Relaxed structures: ZrMo3S7Te

One point defect at a time was put into ZrMo3S7Te: S vacancy (site 6 of 7); Mo vacancy (site 3 of 3). The perfect cell has 36 atoms. Its lattice was held, and the atoms relaxed.

A neutral S vacancy (site 6 of 7) in ZrMo3S7Te (P3m1), 36-atom cell, relaxed in r2SCAN+D3(BJ) (VASP):
{"group": "P31m", "cell": {"a": 5.73, "c": 25.0}, "sites": [["Mo", "1a", 0, 0, 0.1238], ["Mo", "1a", 0, 0, 0.6152], ["Mo", "2b", "1/3", "2/3", 0.1239], ["Mo", "2b", "1/3", "2/3", 0.6154], ["Mo", "3c", 0, 0.6544, 0.8828], ["S", "1a", 0, 0, 0.3062], ["S", "1a", 0, 0, 0.437], ["S", "1a", 0, 0, 0.8282], ["S", "2b", "1/3", "2/3", 0.3062], ["S", "2b", "1/3", "2/3", 0.437], ["S", "2b", "1/3", "2/3", 0.8209], ["S", "2b", "1/3", "2/3", 0.9432], ["S", "3c", 0, 0.6664, 0.5567], ["S", "3c", 0, 0.6667, 0.1844], ["S", "3c", 0, 0.6667, 0.0634], ["Te", "3c", 0, 0.6673, 0.692], ["Zr", "3c", 0, "2/3", 0.3717]]}

A neutral S vacancy (site 6 of 7) in ZrMo3S7Te (P3m1), 36-atom cell, relaxed in rev-vdW-DF2 (VASP):
{"group": "P31m", "cell": {"a": 5.725, "c": 24.935}, "sites": [["Mo", "1a", 0, 0, 0.3849], ["Mo", "1a", 0, 0, 0.8756], ["Mo", "2b", "1/3", "2/3", 0.3847], ["Mo", "2b", "1/3", "2/3", 0.8756], ["Mo", "3c", 0, 0.3445, 0.1176], ["S", "1a", 0, 0, 0.1735], ["S", "1a", 0, 0, 0.5624], ["S", "1a", 0, 0, 0.6947], ["S", "2b", "1/3", "2/3", 0.0565], ["S", "2b", "1/3", "2/3", 0.1801], ["S", "2b", "1/3", "2/3", 0.5624], ["S", "2b", "1/3", "2/3", 0.6947], ["S", "3c", 0, 0.3332, 0.8144], ["S", "3c", 0, 0.3334, 0.9367], ["S", "3c", 0, 0.3336, 0.4441], ["Te", "3c", 0, 0.3327, 0.307], ["Zr", "3c", 0, "1/3", 0.6285]]}

A neutral Mo vacancy (site 3 of 3) in ZrMo3S7Te (P3m1), 36-atom cell, relaxed in r2SCAN+D3(BJ) (VASP):
{"group": "P31m", "cell": {"a": 5.73, "c": 25.0}, "sites": [["Mo", "2b", "1/3", "2/3", 0.8749], ["Mo", "3c", 0, 0.3331, 0.1237], ["Mo", "3c", 0, 0.3337, 0.618], ["S", "1a", 0, 0, 0.0628], ["S", "1a", 0, 0, 0.184], ["S", "1a", 0, 0, 0.5595], ["S", "2b", "1/3", "2/3", 0.0635], ["S", "2b", "1/3", "2/3", 0.1842], ["S", "2b", "1/3", "2/3", 0.5595], ["S", "3c", 0, 0.3221, 0.3077], ["S", "3c", 0, 0.3442, 0.8192], ["S", "3c", 0, 0.3461, 0.4385], ["S", "3c", 0, 0.4159, 0.9406], ["Te", "1a", 0, 0, 0.6946], ["Te", "2b", "1/3", "2/3", 0.6949], ["Zr", "1a", 0, 0, 0.3819], ["Zr", "2b", "1/3", "2/3", 0.3688]]}

A neutral Mo vacancy (site 3 of 3) in ZrMo3S7Te (P3m1), 36-atom cell, relaxed in rev-vdW-DF2 (VASP):
{"group": "P31m", "cell": {"a": 5.725, "c": 24.935}, "sites": [["Mo", "2b", "1/3", "2/3", 0.1255], ["Mo", "3c", 0, 0.6662, 0.3816], ["Mo", "3c", 0, 0.6669, 0.8765], ["S", "1a", 0, 0, 0.4407], ["S", "1a", 0, 0, 0.8156], ["S", "1a", 0, 0, 0.9382], ["S", "2b", "1/3", "2/3", 0.4407], ["S", "2b", "1/3", "2/3", 0.8154], ["S", "2b", "1/3", "2/3", 0.9375], ["S", "3c", 0, 0.5909, 0.0592], ["S", "3c", 0, 0.6529, 0.5605], ["S", "3c", 0, 0.6577, 0.182], ["S", "3c", 0, 0.6785, 0.693], ["Te", "1a", 0, 0, 0.304], ["Te", "2b", "1/3", "2/3", 0.3035], ["Zr", "1a", 0, 0, 0.6173], ["Zr", "2b", "1/3", "2/3", 0.6313]]}
